CsCoAs3O9 (P1)

The starting structure is that of KCoP3O9 (P-6c2), with P replaced by As, and K replaced by Cs.

Method
VASP relaxed the atoms and the lattice in PBE+U, with PBE PAW potentials (O, Co, As, Cs_sv), a 520 eV cutoff, Gaussian smearing of 0.05 eV, U = 3.32 eV on Co d and 4×4×2 k-points along the computed cell's own vectors. r2SCAN was run once at that geometry, with no U, from the same starting spins. The spins are collinear and spin–orbit coupling is left out, so no moment has an orbital part. An atom's moment is the part within a sphere round it, so the atoms' moments needn't add up to the cell's. In a test, such moments on V to Ni lay typically 0.2 to 0.4 μB from measured ordered moments. In a test, a search of spin orders like the one below ended with antiparallel spins for three in four known antiferromagnets, and with parallel ones for seven in eight ferromagnets.

Computing times, on virtual CPUs of a shared server
Method | k-points | Work | Runs | Total CPU time
PBE+U (VASP) | 4×4×2 | 1 cell of 28 atoms, relaxed | 21 | 20 h
r2SCAN (VASP) | 4×4×2 | 1 cell of 28 atoms, fixed geometry | 1 | 2.6 h
A total includes any relaxation, mostly from another method's geometry, and further runs for band edges, spin states, other properties or references, whose cells and meshes can differ.

The relaxed crystal lies within 0.1 Å of the higher symmetry Cc. In a test of crystals so near a higher symmetry, about one in twenty had stopped over 1 meV per atom short of its minimum. The PBE+U formation energy is against the pure elements, each relaxed by the same method but with no U on Co. It includes the fitted corrections of Wang et al. (2021) that the Materials Project uses: −0.687 eV for each O and −1.638 eV for each Co. In a test on known compounds, such values lay typically 0.05 eV per atom from measured enthalpies, and over 0.18 in one case of ten. It doesn't show whether the crystal is stable against other compounds.

Structure
The crystal is triclinic (P1). Its 28-atom cell in fractional coordinates:
a, b, c = 7.145, 7.152, 10.432 Å; α, β, γ = 89.46°, 90.56°, 119.42°
O 0.8145 0.0738 0.2402
O 0.9262 0.7412 0.2547
O 0.2583 0.1823 0.2448
O 0.8172 0.7411 0.7442
O 0.9253 0.1846 0.7407
O 0.2583 0.073 0.7553
O 0.5438 0.6564 0.1411
O 0.2741 0.8985 0.0753
O 0.0916 0.4467 0.1279
O 0.6145 0.7083 0.4154
O 0.3548 0.8814 0.3447
O 0.1086 0.3938 0.4026
O 0.5487 0.9058 0.6316
O 0.3406 0.4516 0.6381
O 0.1006 0.7256 0.5747
O 0.6091 0.8906 0.9053
O 0.2954 0.388 0.9132
O 0.1192 0.6451 0.8442
Co 0.3327 0.667 0.9996
Co 0.3327 0.6672 0.4996
As 0.7005 0.7906 0.2653
As 0.2072 0.9092 0.2281
As 0.0854 0.2972 0.2539
As 0.7025 0.9138 0.7557
As 0.2093 0.2988 0.7641
As 0.0909 0.7924 0.7277
Cs 0.6548 0.3207 0.4967
Cs 0.6778 0.3447 0.9965

Spin moments in μB, in the same order of atoms:
PBE+U: 0.01 0.01 0.01 0.01 0.01 0.01 0.02 0.03 0.02 0.03 0.02 0.03 0.02 0.02 0.03 0.03 0.03 0.02 2.75 2.75 0.01 0.01 0.01 0.01 0.01 0.01 0.00 0.00
r2SCAN: 0.01 0.01 0.01 0.01 0.01 0.01 0.02 0.04 0.02 0.04 0.02 0.03 0.02 0.02 0.04 0.04 0.04 0.02 2.72 2.72 0.01 0.01 0.01 0.01 0.01 0.01 0.00 0.00

Results
Property | Method and value
Net spin moment of the 28-atom cell | PBE+U gives 6.00 μB, r2SCAN gives 6.00 μB
Formation energy | PBE+U gives −1.711 eV/atom
Volume | PBE+U gives 16.58 Å³ per atom

In PBE+U the state given has parallel spins, and a gap at the computed k-points. Its spins started with sizes of 4 μB on Co. The crystal was first relaxed from a start with parallel spins, and one other pattern of signs was then tried at that geometry. The first state was taken further. The other had antiparallel spins that cancel, and lay 53 meV per atom of Co above it. An order that wasn't tried may lie lower. While the symmetry was kept, the lowest of these states had partly filled d levels and no gap. So it was relaxed again with no symmetry, which lets the d orbitals fill otherwise. That lowered it by 61 meV per atom, and gave the structure and values here. The orders weren't compared again. Any distortions of under 0.02 Å were then averaged out. The crystal started in the space group P-6c2 and ended in P1. That change may belong to this one state at 0 K, and need not be seen in a sample.